Computed properties of SiN2O7 (P63/m)

This crystal was built from SiP2O7 (P63/m) by replacing P by N.

Method
VASP relaxed the cell in PBEsol, with PBE PAW potentials (N, O, Si), a 520 eV cutoff, Gaussian smearing of 0.1 eV. A copy was also relaxed with the machine-learned potential MACE-MPA-0.

Computing times, on virtual CPUs of a shared server
Method | k-points | One run
PBEsol (VASP) | 8×8×3 | 4.2 min on 1 CPU
revTPSS (VASP) | 8×8×3 | 3.2 min on 4 CPUs
MACE-MPA-0 | n/a | under 1 s on 1 CPU
One run is the wall time to compute the 20-atom cell from scratch, at fixed geometry with those k-points, plus any analysis of its bands, orbitals and charges, which differs between methods.

A machine-learned potential finds that this structure, once disturbed, distorts and gains at least 358 meV per atom. The density of states is a broadened average over interpolated bands, and can be 20% or more from the value at the Fermi level itself. The orbitals' densities at the program's own Fermi level add up to more than the PBEsol density of states. Two such values in three are over 10% too low, and some by half.

Structure
Hexagonal, P63/m (No. 176), with a = 4.314 Å, c = 12.076 Å
O 12i (0.3567, 0.0472, 0.0867), 2d (2/3, 1/3, 1/4)
Si 2b (0, 0, 0)
N 4f (2/3, 1/3, 0.1110)

Properties
Method | Formation energy (eV/atom) | Volume per atom (Å³) | Density of states within 0.4 eV of E_F (states/eV per atom)
PBEsol | −0.441 | 9.73 | 0.40
MACE-MPA-0 | −0.423 | 10.19 | n/a

It has no band gap in PBEsol, and the states at the Fermi level are mainly O p. Local-orbital LDA in the program SIESTA disagrees on the formation energy, giving −0.796 eV/atom.

Stability
At 0 K, MACE-MPA-0 finds it unstable, with imaginary vibration at the zone centre (down to 933i cm⁻¹).